Relaxed structures: Pb3SiC2

Sheets with different numbers of (0001) layers were taken from layered Pb3SiC2, stacked as in the bulk. Indices refer to the conventional cell of the ordered crystal (P3m1). Each sheet stands free in vacuum, and its atoms and in-plane lattice relaxed.

A sheet of Pb3SiC2 (P3m1), 1 layer, relaxed in rev-vdW-DF2 (VASP):
6
Lattice="3.3779 0 0 -1.6889 2.9253 0 0 0 22.108" pbc="T T F"
Pb 0 0 6.546
C 0 0 8.832
Pb 1.689 0.975 9.882
C 1.689 0.975 12.271
Si 0 1.95 12.795
Pb 0 1.95 15.588

A sheet of Pb3SiC2 (P3m1), 2 layers, relaxed in rev-vdW-DF2 (VASP):
12
Lattice="3.377 0 0 -1.6885 2.9246 0 0 0 34.73" pbc="T T F"
Pb 0 0 6.602
C 0 0 8.889
Pb 1.689 0.975 9.938
C 1.689 0.975 12.341
Si 0 1.95 12.856
Pb 0 1.95 15.655
Pb 0 0 19.07
C 0 0 21.391
Pb 1.689 0.975 22.448
C 1.689 0.975 24.845
Si 0 1.95 25.366
Pb 0 1.95 28.159
